Relaxed structures: Hf6ZnSn2

The outermost plane of Sn on both faces of a (10-10) film of Hf6ZnSn2 was replaced by In, Sb or Pb. The film has 18 atoms in its cell. They relaxed, at the in-plane lattice that an earlier step gave it.

A (10-10) film of Hf6ZnSn2, about 13 Å thick (on the ordered crystal's own axes), relaxed in PBEsol:
18
Lattice="7.6291 0 0 0 3.6996 0 0 0 24.832" pbc="T T F"
Hf 2.285 0 6.748
Sn 7.58 1.85 6.789
Hf 4.737 1.85 7.46
Zn 3.838 0 9.146
Hf 6.84 0 9.089
Hf 1.931 1.85 9.106
Hf 4.777 1.85 10.771
Sn 0.017 1.85 11.298
Hf 2.325 0 11.746
Hf 6.14 0 13.086
Sn 3.832 1.85 13.534
Hf 0.962 1.85 14.061
Zn 0.024 0 15.686
Hf 3.026 0 15.743
Hf 5.746 1.85 15.726
Hf 0.922 1.85 17.372
Sn 3.766 1.85 18.043
Hf 6.099 0 18.084

A (10-10) film of Hf6ZnSn2, about 13 Å thick (on the ordered crystal's own axes), with In for the outermost Sn, relaxed in PBEsol:
18
Lattice="7.6291 0 0 0 3.6996 0 0 0 24.3367" pbc="T T F"
Hf 2.403 0 6.451
In 0.012 1.85 6.495
Hf 4.766 1.85 7.246
Hf 1.894 1.85 8.832
Zn 3.804 0 8.913
Hf 6.777 0 8.863
Hf 4.75 1.85 10.529
Sn 7.626 1.85 11.051
Hf 2.299 0 11.502
Hf 6.113 0 12.835
Sn 3.811 1.85 13.286
Hf 0.935 1.85 13.808
Zn 7.618 0 15.424
Hf 2.962 0 15.474
Hf 5.709 1.85 15.505
Hf 0.951 1.85 17.09
In 3.827 1.85 17.842
Hf 6.217 0 17.886

A (10-10) film of Hf6ZnSn2, about 13 Å thick (on the ordered crystal's own axes), with Sb for the outermost Sn, relaxed in PBEsol:
18
Lattice="7.6291 0 0 0 3.6996 0 0 0 24.3367" pbc="T T F"
Hf 2.253 0 6.543
Sb 7.578 1.85 6.614
Hf 4.72 1.85 7.182
Hf 6.858 0 8.835
Zn 3.868 0 8.884
Hf 1.945 1.85 8.887
Hf 4.779 1.85 10.518
Sn 0.01 1.85 11.061
Hf 2.319 0 11.492
Hf 6.134 0 12.845
Sn 3.825 1.85 13.275
Hf 0.965 1.85 13.819
Hf 5.76 1.85 15.449
Zn 0.054 0 15.453
Hf 3.044 0 15.502
Hf 0.905 1.85 17.154
Sb 3.763 1.85 17.723
Hf 6.067 0 17.794

A (10-10) film of Hf6ZnSn2, about 13 Å thick (on the ordered crystal's own axes), with Pb for the outermost Sn, relaxed in PBEsol:
18
Lattice="7.6291 0 0 0 3.6996 0 0 0 24.3367" pbc="T T F"
Pb 7.551 1.85 6.382
Hf 2.343 0 6.492
Hf 4.738 1.85 7.243
Hf 1.917 1.85 8.844
Zn 3.821 0 8.917
Hf 6.835 0 8.857
Hf 4.781 1.85 10.524
Sn 0.021 1.85 11.054
Hf 2.324 0 11.5
Hf 6.139 0 12.837
Sn 3.836 1.85 13.283
Hf 0.966 1.85 13.813
Zn 0.007 0 15.419
Hf 3.02 0 15.479
Hf 5.732 1.85 15.493
Hf 0.923 1.85 17.094
Hf 6.158 0 17.845
Pb 3.736 1.85 17.954
